Relaxed structures: MgHg2Zn3Te6

In MgHg2Zn3Te6, every Te atom was replaced by O, S or Se. Each began in the structure of MgHg2Zn3Te6, and the atoms and the lattice relaxed within its symmetry.

MgHg2Zn3Te6 (P3m1), relaxed in optB88-vdW (VASP):
{"group": "P3m1", "cell": {"a": 4.49, "c": 22.303}, "sites": [["Hg", "1a", 0, 0, 0.8381], ["Hg", "1c", "2/3", "1/3", 0.3319], ["Mg", "1a", 0, 0, 0.5031], ["Te", "1a", 0, 0, 0.2809], ["Te", "1a", 0, 0, 0.6293], ["Te", "1a", 0, 0, 0.9658], ["Te", "1c", "2/3", "1/3", 0.1236], ["Te", "1c", "2/3", "1/3", 0.4595], ["Te", "1c", "2/3", "1/3", 0.787], ["Zn", "1a", 0, 0, 0.1609], ["Zn", "1c", "2/3", "1/3", 0.0029], ["Zn", "1c", "2/3", "1/3", 0.6671]]}

MgHg2Zn3Te6 (P3m1), relaxed in optPBE-vdW (VASP):
{"group": "P3m1", "cell": {"a": 4.524, "c": 22.457}, "sites": [["Hg", "1a", 0, 0, 0.8378], ["Hg", "1c", "2/3", "1/3", 0.332], ["Mg", "1a", 0, 0, 0.503], ["Te", "1a", 0, 0, 0.2812], ["Te", "1a", 0, 0, 0.6291], ["Te", "1a", 0, 0, 0.9656], ["Te", "1c", "2/3", "1/3", 0.1236], ["Te", "1c", "2/3", "1/3", 0.4598], ["Te", "1c", "2/3", "1/3", 0.7869], ["Zn", "1a", 0, 0, 0.1611], ["Zn", "1c", "2/3", "1/3", 0.0028], ["Zn", "1c", "2/3", "1/3", 0.667]]}

MgHg2Zn3Te6 (P3m1), relaxed in r2SCANh (our DFT code):
{"group": "P3m1", "cell": {"a": 4.452, "c": 22.05}, "sites": [["Hg", "1a", 0, 0, 0.838], ["Hg", "1c", "2/3", "1/3", 0.3308], ["Mg", "1a", 0, 0, 0.503], ["Te", "1a", 0, 0, 0.2811], ["Te", "1a", 0, 0, 0.6302], ["Te", "1a", 0, 0, 0.9655], ["Te", "1c", "2/3", "1/3", 0.1235], ["Te", "1c", "2/3", "1/3", 0.4582], ["Te", "1c", "2/3", "1/3", 0.7881], ["Zn", "1a", 0, 0, 0.1608], ["Zn", "1c", "2/3", "1/3", 0.0027], ["Zn", "1c", "2/3", "1/3", 0.6679]]}

MgHg2Zn3O6 (P3m1), relaxed in PBEsol (our DFT code):
{"group": "P3m1", "cell": {"a": 3.299, "c": 16.995}, "sites": [["Hg", "1a", 0, 0, 0.8416], ["Hg", "1c", "2/3", "1/3", 0.3422], ["Mg", "1a", 0, 0, 0.5059], ["O", "1a", 0, 0, 0.2726], ["O", "1a", 0, 0, 0.6213], ["O", "1a", 0, 0, 0.9724], ["O", "1c", "2/3", "1/3", 0.1226], ["O", "1c", "2/3", "1/3", 0.4725], ["O", "1c", "2/3", "1/3", 0.7723], ["Zn", "1a", 0, 0, 0.1596], ["Zn", "1c", "2/3", "1/3", 0.0078], ["Zn", "1c", "2/3", "1/3", 0.6593]]}

MgHg2Zn3O6 (P3m1), relaxed in optPBE-vdW (VASP):
{"group": "P3m1", "cell": {"a": 3.363, "c": 17.334}, "sites": [["Hg", "1a", 0, 0, 0.8409], ["Hg", "1c", "2/3", "1/3", 0.3427], ["Mg", "1a", 0, 0, 0.5062], ["O", "1a", 0, 0, 0.2728], ["O", "1a", 0, 0, 0.6201], ["O", "1a", 0, 0, 0.9725], ["O", "1c", "2/3", "1/3", 0.1228], ["O", "1c", "2/3", "1/3", 0.4743], ["O", "1c", "2/3", "1/3", 0.7713], ["Zn", "1a", 0, 0, 0.16], ["Zn", "1c", "2/3", "1/3", 0.008], ["Zn", "1c", "2/3", "1/3", 0.6585]]}

MgHg2Zn3O6 (P3m1), relaxed in r2SCAN+D3(BJ)-ATM (our DFT code):
{"group": "P3m1", "cell": {"a": 3.292, "c": 17.015}, "sites": [["Hg", "1a", 0, 0, 0.8416], ["Hg", "1c", "2/3", "1/3", 0.3424], ["Mg", "1a", 0, 0, 0.5064], ["O", "1a", 0, 0, 0.2723], ["O", "1a", 0, 0, 0.6208], ["O", "1a", 0, 0, 0.9724], ["O", "1c", "2/3", "1/3", 0.1225], ["O", "1c", "2/3", "1/3", 0.473], ["O", "1c", "2/3", "1/3", 0.7718], ["Zn", "1a", 0, 0, 0.1596], ["Zn", "1c", "2/3", "1/3", 0.0081], ["Zn", "1c", "2/3", "1/3", 0.6591]]}

MgHg2Zn3O6 (P3m1), relaxed in r2SCANh (our DFT code):
{"group": "P3m1", "cell": {"a": 3.301, "c": 16.946}, "sites": [["Hg", "1a", 0, 0, 0.8411], ["Hg", "1c", "2/3", "1/3", 0.3418], ["Mg", "1a", 0, 0, 0.5063], ["O", "1a", 0, 0, 0.2731], ["O", "1a", 0, 0, 0.6209], ["O", "1a", 0, 0, 0.9722], ["O", "1c", "2/3", "1/3", 0.1227], ["O", "1c", "2/3", "1/3", 0.4722], ["O", "1c", "2/3", "1/3", 0.7727], ["Zn", "1a", 0, 0, 0.1596], ["Zn", "1c", "2/3", "1/3", 0.008], ["Zn", "1c", "2/3", "1/3", 0.6595]]}

MgHg2Zn3O6 (P3m1), relaxed in HSE06 (our DFT code):
{"group": "P3m1", "cell": {"a": 3.328, "c": 16.913}, "sites": [["Hg", "1a", 0, 0, 0.8401], ["Hg", "1c", "2/3", "1/3", 0.3411], ["Mg", "1a", 0, 0, 0.5059], ["O", "1a", 0, 0, 0.2745], ["O", "1a", 0, 0, 0.621], ["O", "1a", 0, 0, 0.9717], ["O", "1c", "2/3", "1/3", 0.1231], ["O", "1c", "2/3", "1/3", 0.472], ["O", "1c", "2/3", "1/3", 0.7738], ["Zn", "1a", 0, 0, 0.1599], ["Zn", "1c", "2/3", "1/3", 0.0075], ["Zn", "1c", "2/3", "1/3", 0.6594]]}

MgHg2Zn3S6 (P3m1), relaxed in optPBE-vdW (VASP):
{"group": "P3m1", "cell": {"a": 4.004, "c": 19.94}, "sites": [["Hg", "1a", 0, 0, 0.8389], ["Hg", "1c", "2/3", "1/3", 0.3346], ["Mg", "1a", 0, 0, 0.5037], ["S", "1a", 0, 0, 0.2784], ["S", "1a", 0, 0, 0.6273], ["S", "1a", 0, 0, 0.968], ["S", "1c", "2/3", "1/3", 0.1236], ["S", "1c", "2/3", "1/3", 0.4635], ["S", "1c", "2/3", "1/3", 0.7828], ["Zn", "1a", 0, 0, 0.16], ["Zn", "1c", "2/3", "1/3", 0.0045], ["Zn", "1c", "2/3", "1/3", 0.6646]]}

MgHg2Zn3S6 (P3m1), relaxed in r2SCAN+D3(BJ)-ATM (our DFT code):
{"group": "P3m1", "cell": {"a": 3.932, "c": 19.585}, "sites": [["Hg", "1a", 0, 0, 0.8396], ["Hg", "1c", "2/3", "1/3", 0.3336], ["Mg", "1a", 0, 0, 0.504], ["S", "1a", 0, 0, 0.2778], ["S", "1a", 0, 0, 0.6286], ["S", "1a", 0, 0, 0.9681], ["S", "1c", "2/3", "1/3", 0.1233], ["S", "1c", "2/3", "1/3", 0.4619], ["S", "1c", "2/3", "1/3", 0.7837], ["Zn", "1a", 0, 0, 0.1595], ["Zn", "1c", "2/3", "1/3", 0.0044], ["Zn", "1c", "2/3", "1/3", 0.6655]]}

MgHg2Zn3S6 (P3m1), relaxed in r2SCANh (our DFT code):
{"group": "P3m1", "cell": {"a": 3.948, "c": 19.603}, "sites": [["Hg", "1a", 0, 0, 0.839], ["Hg", "1c", "2/3", "1/3", 0.3333], ["Mg", "1a", 0, 0, 0.5037], ["S", "1a", 0, 0, 0.2785], ["S", "1a", 0, 0, 0.6286], ["S", "1a", 0, 0, 0.9678], ["S", "1c", "2/3", "1/3", 0.1235], ["S", "1c", "2/3", "1/3", 0.4618], ["S", "1c", "2/3", "1/3", 0.7842], ["Zn", "1a", 0, 0, 0.1597], ["Zn", "1c", "2/3", "1/3", 0.0042], ["Zn", "1c", "2/3", "1/3", 0.6656]]}

MgHg2Zn3Se6 (P3m1), relaxed in optB88-vdW (VASP):
{"group": "P3m1", "cell": {"a": 4.182, "c": 20.798}, "sites": [["Hg", "1a", 0, 0, 0.8386], ["Hg", "1c", "2/3", "1/3", 0.3339], ["Mg", "1a", 0, 0, 0.5034], ["Se", "1a", 0, 0, 0.2794], ["Se", "1a", 0, 0, 0.6279], ["Se", "1a", 0, 0, 0.9674], ["Se", "1c", "2/3", "1/3", 0.1237], ["Se", "1c", "2/3", "1/3", 0.4625], ["Se", "1c", "2/3", "1/3", 0.7841], ["Zn", "1a", 0, 0, 0.1602], ["Zn", "1c", "2/3", "1/3", 0.0038], ["Zn", "1c", "2/3", "1/3", 0.665]]}

MgHg2Zn3Se6 (P3m1), relaxed in optPBE-vdW (VASP):
{"group": "P3m1", "cell": {"a": 4.214, "c": 20.931}, "sites": [["Hg", "1a", 0, 0, 0.8383], ["Hg", "1c", "2/3", "1/3", 0.3339], ["Mg", "1a", 0, 0, 0.5032], ["Se", "1a", 0, 0, 0.2797], ["Se", "1a", 0, 0, 0.6277], ["Se", "1a", 0, 0, 0.9673], ["Se", "1c", "2/3", "1/3", 0.1238], ["Se", "1c", "2/3", "1/3", 0.4627], ["Se", "1c", "2/3", "1/3", 0.7841], ["Zn", "1a", 0, 0, 0.1604], ["Zn", "1c", "2/3", "1/3", 0.0039], ["Zn", "1c", "2/3", "1/3", 0.665]]}

MgHg2Zn3Se6 (P3m1), relaxed in r2SCAN+D3(BJ)-ATM (our DFT code):
{"group": "P3m1", "cell": {"a": 4.125, "c": 20.497}, "sites": [["Hg", "1a", 0, 0, 0.839], ["Hg", "1c", "2/3", "1/3", 0.333], ["Mg", "1a", 0, 0, 0.5035], ["Se", "1a", 0, 0, 0.279], ["Se", "1a", 0, 0, 0.6289], ["Se", "1a", 0, 0, 0.9675], ["Se", "1c", "2/3", "1/3", 0.1235], ["Se", "1c", "2/3", "1/3", 0.4612], ["Se", "1c", "2/3", "1/3", 0.7849], ["Zn", "1a", 0, 0, 0.1598], ["Zn", "1c", "2/3", "1/3", 0.0038], ["Zn", "1c", "2/3", "1/3", 0.6659]]}

MgHg2Zn3Se6 (P3m1), relaxed in r2SCANh (our DFT code):
{"group": "P3m1", "cell": {"a": 4.141, "c": 20.52}, "sites": [["Hg", "1a", 0, 0, 0.8385], ["Hg", "1c", "2/3", "1/3", 0.3326], ["Mg", "1a", 0, 0, 0.5033], ["Se", "1a", 0, 0, 0.2796], ["Se", "1a", 0, 0, 0.629], ["Se", "1a", 0, 0, 0.9671], ["Se", "1c", "2/3", "1/3", 0.1237], ["Se", "1c", "2/3", "1/3", 0.461], ["Se", "1c", "2/3", "1/3", 0.7854], ["Zn", "1a", 0, 0, 0.1601], ["Zn", "1c", "2/3", "1/3", 0.0037], ["Zn", "1c", "2/3", "1/3", 0.666]]}

MgHg2Zn3Se6 (P3m1), relaxed in HSE06 (our DFT code):
{"group": "P3m1", "cell": {"a": 4.166, "c": 20.558}, "sites": [["Hg", "1a", 0, 0, 0.8377], ["Hg", "1c", "2/3", "1/3", 0.3324], ["Mg", "1a", 0, 0, 0.503], ["Se", "1a", 0, 0, 0.2807], ["Se", "1a", 0, 0, 0.6288], ["Se", "1a", 0, 0, 0.9666], ["Se", "1c", "2/3", "1/3", 0.124], ["Se", "1c", "2/3", "1/3", 0.4611], ["Se", "1c", "2/3", "1/3", 0.786], ["Zn", "1a", 0, 0, 0.1605], ["Zn", "1c", "2/3", "1/3", 0.0034], ["Zn", "1c", "2/3", "1/3", 0.6659]]}
